Relaxed structures: PdAgZnAl

The Pd and Ag atoms of PdAgZnAl were arranged in different patterns on the sites that they share. All patterns used one cell of 16 atoms with 8 of these sites, and the atoms and the lattice relaxed.

PdAgZnAl (P42/mmc), relaxed in r2SCAN:
{"group": "P4_2/mmc", "cell": {"a": 4.276, "c": 6.488}, "sites": [["Ag", "2f", 0.5, 0.5, 0.25], ["Al", "2c", 0, 0.5, 0], ["Pd", "2e", 0, 0, 0.25], ["Zn", "2d", 0, 0.5, 0.5]]}

PdAgZnAl (P42/mmc), relaxed in PBEsol:
{"group": "P4_2/mmc", "cell": {"a": 4.25, "c": 6.473}, "sites": [["Ag", "2f", 0.5, 0.5, 0.25], ["Al", "2c", 0, 0.5, 0], ["Pd", "2e", 0, 0, 0.25], ["Zn", "2d", 0, 0.5, 0.5]]}

PdAgZnAl (P-43m), relaxed in PBEsol:
{"group": "P-43m", "cell": {"a": 6.168}, "sites": [["Ag", "1b", 0.5, 0.5, 0.5], ["Ag", "3c", 0, 0.5, 0.5], ["Al", "4e", 0.2379, 0.2379, 0.7621], ["Pd", "1a", 0, 0, 0], ["Pd", "3d", 0, 0, 0.5], ["Zn", "4e", 0.2454, 0.2454, 0.2454]]}

PdAgZnAl (P4/nmm), relaxed in r2SCAN:
{"group": "P4/nmm", "origin": 2, "cell": {"a": 4.292, "c": 6.489}, "sites": [["Ag", "2b", 0.25, 0.75, 0.5], ["Al", "2c", 0.25, 0.25, 0.2236], ["Pd", "2a", 0.25, 0.75, 0], ["Zn", "2c", 0.25, 0.25, 0.7611]]}

PdAgZnAl (P4/nmm), relaxed in PBEsol:
{"group": "P4/nmm", "origin": 2, "cell": {"a": 4.267, "c": 6.461}, "sites": [["Ag", "2b", 0.25, 0.75, 0.5], ["Al", "2c", 0.25, 0.25, 0.2253], ["Pd", "2a", 0.25, 0.75, 0], ["Zn", "2c", 0.25, 0.25, 0.7598]]}
